Relaxed structures: TiPtGe

Biaxial strain was applied to TiPtGe in the (110) plane. Positive strain is tensile. The atoms and the rest of the lattice relaxed, so that the only stress is the imposed one.

TiPtGe (F-43m), relaxed in TPSS (VASP):
{"group": "F-43m", "cell": {"a": 5.962}, "sites": [["Ge", "4b", 0, 0, 0.5], ["Pt", "4d", 0.25, 0.25, 0.75], ["Ti", "4a", 0, 0, 0]]}

TiPtGe (F-43m), -3% biaxial strain in the (110) plane, relaxed in r2SCAN (VASP):
{"group": "Imm2", "cell": {"a": 4.081, "b": 4.314, "c": 5.771}, "sites": [["Ge", "2a", 0, 0, 0.4935], ["Pt", "2b", 0, 0.5, 0.2503], ["Ti", "2a", 0, 0, 0.0062]]}

TiPtGe (F-43m), -3% biaxial strain in the (110) plane, relaxed in PBEsol (Quantum ESPRESSO):
{"group": "Imm2", "cell": {"a": 4.057, "b": 4.291, "c": 5.737}, "sites": [["Ge", "2a", 0, 0, 0.5069], ["Pt", "2b", 0, 0.5, 0.7495], ["Ti", "2a", 0, 0, 0.9936]]}

TiPtGe (F-43m), -3% biaxial strain in the (110) plane, relaxed in TPSS (VASP):
{"group": "Imm2", "cell": {"a": 4.089, "b": 4.328, "c": 5.783}, "sites": [["Ge", "2a", 0, 0, 0.5072], ["Pt", "2b", 0, 0.5, 0.7496], ["Ti", "2a", 0, 0, 0.9932]]}

TiPtGe (F-43m), -3% biaxial strain in the (110) plane, relaxed in SCAN+rVV10 (VASP):
{"group": "Imm2", "cell": {"a": 4.043, "b": 4.267, "c": 5.718}, "sites": [["Ge", "2a", 0, 0, 0.4944], ["Pt", "2b", 0, 0.5, 0.2502], ["Ti", "2a", 0, 0, 0.0054]]}

TiPtGe (F-43m), -1.5% biaxial strain in the (110) plane, relaxed in r2SCAN (VASP):
{"group": "Imm2", "cell": {"a": 4.144, "b": 4.261, "c": 5.861}, "sites": [["Ge", "2a", 0, 0, 0.5033], ["Pt", "2b", 0, 0.5, 0.7498], ["Ti", "2a", 0, 0, 0.9969]]}

TiPtGe (F-43m), -1.5% biaxial strain in the (110) plane, relaxed in PBEsol (Quantum ESPRESSO):
{"group": "Imm2", "cell": {"a": 4.119, "b": 4.237, "c": 5.826}, "sites": [["Ge", "2a", 0, 0, 0.5035], ["Pt", "2b", 0, 0.5, 0.7498], ["Ti", "2a", 0, 0, 0.9967]]}

TiPtGe (F-43m), -1.5% biaxial strain in the (110) plane, relaxed in TPSS (VASP):
{"group": "Imm2", "cell": {"a": 4.152, "b": 4.272, "c": 5.872}, "sites": [["Ge", "2a", 0, 0, 0.5037], ["Pt", "2b", 0, 0.5, 0.7498], ["Ti", "2a", 0, 0, 0.9965]]}

TiPtGe (F-43m), -1.5% biaxial strain in the (110) plane, relaxed in SCAN+rVV10 (VASP):
{"group": "Imm2", "cell": {"a": 4.106, "b": 4.22, "c": 5.806}, "sites": [["Ge", "2a", 0, 0, 0.5035], ["Pt", "2b", 0, 0.5, 0.7499], ["Ti", "2a", 0, 0, 0.9966]]}

TiPtGe (F-43m), +1.5% biaxial strain in the (110) plane, relaxed in r2SCAN (VASP):
{"group": "Imm2", "cell": {"a": 4.153, "b": 4.27, "c": 6.039}, "sites": [["Ge", "2a", 0, 0, 0.5033], ["Pt", "2b", 0, 0.5, 0.7498], ["Ti", "2a", 0, 0, 0.9968]]}

TiPtGe (F-43m), +1.5% biaxial strain in the (110) plane, relaxed in PBEsol (Quantum ESPRESSO):
{"group": "Imm2", "cell": {"a": 4.126, "b": 4.245, "c": 6.003}, "sites": [["Ge", "2a", 0, 0, 0.5036], ["Pt", "2b", 0, 0.5, 0.7498], ["Ti", "2a", 0, 0, 0.9966]]}

TiPtGe (F-43m), +1.5% biaxial strain in the (110) plane, relaxed in TPSS (VASP):
{"group": "Imm2", "cell": {"a": 4.156, "b": 4.279, "c": 6.051}, "sites": [["Ge", "2a", 0, 0, 0.5039], ["Pt", "2b", 0, 0.5, 0.7498], ["Ti", "2a", 0, 0, 0.9963]]}

TiPtGe (F-43m), +1.5% biaxial strain in the (110) plane, relaxed in SCAN+rVV10 (VASP):
{"group": "Imm2", "cell": {"a": 4.113, "b": 4.231, "c": 5.983}, "sites": [["Ge", "2a", 0, 0, 0.5033], ["Pt", "2b", 0, 0.5, 0.7499], ["Ti", "2a", 0, 0, 0.9969]]}

TiPtGe (F-43m), +3% biaxial strain in the (110) plane, relaxed in r2SCAN (VASP):
{"group": "Imm2", "cell": {"a": 4.098, "b": 4.333, "c": 6.128}, "sites": [["Ge", "2a", 0, 0, 0.5066], ["Pt", "2b", 0, 0.5, 0.7497], ["Ti", "2a", 0, 0, 0.9937]]}

TiPtGe (F-43m), +3% biaxial strain in the (110) plane, relaxed in PBEsol (Quantum ESPRESSO):
{"group": "Imm2", "cell": {"a": 4.068, "b": 4.308, "c": 6.092}, "sites": [["Ge", "2a", 0, 0, 0.5073], ["Pt", "2b", 0, 0.5, 0.7495], ["Ti", "2a", 0, 0, 0.9931]]}

TiPtGe (F-43m), +3% biaxial strain in the (110) plane, relaxed in TPSS (VASP):
{"group": "Imm2", "cell": {"a": 4.095, "b": 4.342, "c": 6.14}, "sites": [["Ge", "2a", 0, 0, 0.5079], ["Pt", "2b", 0, 0.5, 0.7495], ["Ti", "2a", 0, 0, 0.9925]]}

TiPtGe (F-43m), +3% biaxial strain in the (110) plane, relaxed in SCAN+rVV10 (VASP):
{"group": "Imm2", "cell": {"a": 4.058, "b": 4.293, "c": 6.072}, "sites": [["Ge", "2a", 0, 0, 0.5063], ["Pt", "2b", 0, 0.5, 0.7503], ["Ti", "2a", 0, 0, 0.9934]]}

TiPtGe (F-43m), +3% biaxial strain in the (110) plane, other dimensions held, relaxed in r2SCAN (VASP):
{"group": "Imm2", "cell": {"a": 4.207, "b": 4.333, "c": 6.128}, "sites": [["Ge", "2a", 0, 0, 0.5031], ["Pt", "2b", 0, 0.5, 0.7498], ["Ti", "2a", 0, 0, 0.997]]}

TiPtGe (F-43m), +3% biaxial strain in the (110) plane, other dimensions held, relaxed in PBEsol (Quantum ESPRESSO):
{"group": "Imm2", "cell": {"a": 4.182, "b": 4.308, "c": 6.092}, "sites": [["Ge", "2a", 0, 0, 0.5034], ["Pt", "2b", 0, 0.5, 0.7498], ["Ti", "2a", 0, 0, 0.9968]]}

TiPtGe (F-43m), +3% biaxial strain in the (110) plane, other dimensions held, relaxed in TPSS (VASP):
{"group": "Imm2", "cell": {"a": 4.215, "b": 4.342, "c": 6.14}, "sites": [["Ge", "2a", 0, 0, 0.5036], ["Pt", "2b", 0, 0.5, 0.7498], ["Ti", "2a", 0, 0, 0.9966]]}

TiPtGe (F-43m), +3% biaxial strain in the (110) plane, other dimensions held, relaxed in SCAN+rVV10 (VASP):
{"group": "Imm2", "cell": {"a": 4.168, "b": 4.293, "c": 6.072}, "sites": [["Ge", "2a", 0, 0, 0.5021], ["Pt", "2b", 0, 0.5, 0.75], ["Ti", "2a", 0, 0, 0.9979]]}
